Computed properties of B6N5P (R32)

The starting structure is that of BN (P-6m2), with 1/6 of the N replaced by P in one ordered arrangement.

How was it computed?
rev-vdW-DF2: plane-wave DFT (Quantum ESPRESSO), gave the structure
PBE0@PBE: hybrid DFT (GPAW), at the rev-vdW-DF2 geometry
GLLB-SC: DFT with a model potential (GPAW), at the rev-vdW-DF2 geometry
optB86b-vdW: plane-wave DFT (VASP), at the rev-vdW-DF2 geometry

Computing times, on virtual CPUs of a shared server
Method | k-points | One run
rev-vdW-DF2 (Quantum ESPRESSO) | 7×7×7 | not given
optB86b-vdW (VASP) | 7×7×7 | not given
GLLB-SC (GPAW) | 7×7×7 | 8.3 min on 2 CPUs
PBE0@PBE (GPAW) | 4×4×4 | 8 min on 4 CPUs
One run is the wall time to compute the 12-atom cell from scratch, at fixed geometry with those k-points, plus any analysis of its bands, orbitals and charges, which differs between methods.

A machine-learned potential finds that this structure, once disturbed, distorts and gains at least 94 meV per atom. The formation energy's elemental references include orthorhombic P.

Where are the atoms?
{"space_group": "R32 (No. 155, hexagonal axes)", "abc_angstrom": [4.574, 4.574, 19.821], "angles": [90, 90, 120], "sites": [["B", "9e", 0, 0.3829, 0.5], ["B", "6c", 0, 0, 0.3342], ["B", "3a", 0, 0, 0], ["N", "6c", 0, 0, 0.1666], ["N", "9d", 0, 0.6671, 0], ["P", "3b", 0, 0, 0.5]]}

What does the calculation predict?
Band gap (eV): rev-vdW-DF2 gives 1.89, PBE0@PBE gives 3.37, GLLB-SC gives 3.40, optB86b-vdW gives 1.92
Formation energy (eV/atom): rev-vdW-DF2 gives −0.877
Volume per atom (Å³): rev-vdW-DF2 gives 9.98
Harmonic-mean electron mass (m_e): optB86b-vdW gives 0.760
Harmonic-mean hole mass (m_e): GLLB-SC gives 0.56, optB86b-vdW gives 0.48

In rev-vdW-DF2 the gap is indirect; the valence edge is mainly P p and N p; the conduction edge is mainly B p. The tight-binding model GFN1-xTB disagrees on the harmonic-mean electron mass, giving 0.968 m_e.